Relaxed structures: Ca2AgSn

A uniaxial stress strained Ca2AgSn along [001]. Positive strain is tensile. Indices refer to the conventional cell of the ordered crystal (Amm2). The atoms and the rest of the lattice relaxed, so that the only stress is the imposed one.

Ca2AgSn (Amm2), unstable to distortion according to a learned potential, relaxed in PBEsol (VASP):
{"group": "Amm2", "cell": {"a": 4.844, "b": 3.752, "c": 11.785}, "sites": [["Ag", "2a", 0, 0, 0.4283], ["Ca", "2a", 0, 0, 0.1494], ["Ca", "2b", 0.5, 0, 0.8496], ["Sn", "2b", 0.5, 0, 0.5727]]}

Ca2AgSn (Amm2), -0.8% uniaxial strain along [001], relaxed in PBEsol (VASP):
{"group": "Amm2", "cell": {"a": 4.844, "b": 3.778, "c": 11.693}, "sites": [["Ag", "2a", 0, 0, 0.4284], ["Ca", "2a", 0, 0, 0.1488], ["Ca", "2b", 0.5, 0, 0.8499], ["Sn", "2b", 0.5, 0, 0.5729]]}

Ca2AgSn (Amm2), -1.6% uniaxial strain along [001], relaxed in PBEsol (VASP):
{"group": "Amm2", "cell": {"a": 4.837, "b": 3.818, "c": 11.599}, "sites": [["Ag", "2a", 0, 0, 0.4286], ["Ca", "2a", 0, 0, 0.1479], ["Ca", "2b", 0.5, 0, 0.8505], ["Sn", "2b", 0.5, 0, 0.5731]]}

Ca2AgSn (Amm2), -2.4% uniaxial strain along [001], relaxed in PBEsol (VASP):
{"group": "Amm2", "cell": {"a": 4.808, "b": 3.903, "c": 11.504}, "sites": [["Ag", "2a", 0, 0, 0.4293], ["Ca", "2a", 0, 0, 0.1462], ["Ca", "2b", 0.5, 0, 0.8517], ["Sn", "2b", 0.5, 0, 0.5729]]}

Ca2AgSn (Amm2), -2.4% uniaxial strain along [001], other dimensions held, relaxed in PBEsol (VASP):
{"group": "Amm2", "cell": {"a": 4.844, "b": 3.75, "c": 11.504}, "sites": [["Ag", "2a", 0, 0, 0.4277], ["Ca", "2a", 0, 0, 0.149], ["Ca", "2b", 0.5, 0, 0.8498], ["Sn", "2b", 0.5, 0, 0.5736]]}
